Relaxed structures: Mo2PAs3

The amount of Si in Mo2PAs3 was varied, by putting it in place of one As atom (site 1 of 3) in cells of 36, 18 and 12 atoms. In each cell the atoms and the lattice relaxed.

Si substituting for As (site 1 of 3) in Mo2PAs3 (Cm), 5.56% Si, relaxed in PBEsol (VASP):
36
Lattice="-0.6574 4.8554 -6.6235 -0.6574 -4.8554 -6.6235 -8.9055 0 -0.035" pbc="T T T"
As -7.013 0 -12.554
Mo -9.559 0 -11.892
P -8.891 -1.612 -10.152
P -4.44 0 -10.155
P -8.891 1.612 -10.152
As -6.575 -1.611 -9.775
As -2.112 0 -9.757
As -6.575 1.611 -9.775
Mo -5.695 -3.237 -8.008
Mo -1.245 -1.614 -7.993
Mo -5.69 0 -8.002
Mo -1.245 1.614 -7.993
Mo -5.695 3.237 -8.008
As -8.253 -3.217 -7.374
As -3.794 -1.621 -7.356
As -3.794 1.621 -7.356
As -8.253 3.217 -7.374
Si -8.235 0 -7.346
As -6.384 -1.58 -5.962
As -6.384 1.58 -5.962
As -1.904 -3.234 -5.905
As -1.877 0 -5.938
As -1.904 3.234 -5.905
Mo -4.455 -3.231 -5.256
Mo -8.903 -1.617 -5.264
Mo -8.903 1.617 -5.264
Mo -4.455 3.231 -5.256
Mo -4.451 0 -5.249
P -3.791 -1.616 -3.522
P -8.242 0 -3.534
P -3.791 1.616 -3.522
As -5.915 0 -3.157
As -1.462 -1.617 -3.132
As -1.462 1.617 -3.132
Mo -0.587 0 -1.357
As -3.141 0 -0.734

Si substituting for As (site 1 of 3) in Mo2PAs3 (Cm), 11.1% Si, relaxed in PBEsol (VASP):
18
Lattice="4.4536 -4.848 0.0235 -4.4536 -4.848 -0.0235 3.7873 0 -6.5842" pbc="T T T"
As 2.514 -8.114 -5.901
As 2.568 -4.848 -5.905
As 2.514 -1.582 -5.901
Mo 4.446 -6.466 -5.199
Mo 0 -4.848 -5.222
Mo 4.446 -3.23 -5.199
P 0.664 -6.456 -3.489
P 5.118 -4.848 -3.48
P 0.664 -3.24 -3.489
As 2.981 -6.454 -3.095
As -1.461 -4.848 -3.126
As 2.981 -3.242 -3.095
Mo -0.589 -6.46 -1.365
Mo -0.589 -3.236 -1.365
Mo 3.871 -4.848 -1.325
As 1.314 -8.058 -0.71
Si 1.328 -4.848 -0.682
As 1.314 -1.638 -0.71

Si substituting for As (site 1 of 3) in Mo2PAs3 (Cm), 16.7% Si, relaxed in PBEsol (VASP):
12
Lattice="-4.4553 1.6107 -0.0276 0.0018 6.4479 -0.0028 -0.6721 -1.6093 -6.595" pbc="T T T"
As -1.943 -0.027 -5.919
As -1.919 3.253 -5.939
Mo -4.462 3.226 -5.245
Mo -4.458 6.446 -5.239
P -3.783 1.609 -3.519
P -3.797 4.839 -3.514
As -1.472 1.609 -3.116
As -1.478 4.843 -3.11
Mo -0.582 -0.003 -1.354
Mo -0.596 3.229 -1.355
As -3.146 3.229 -0.736
Si -3.119 6.443 -0.707
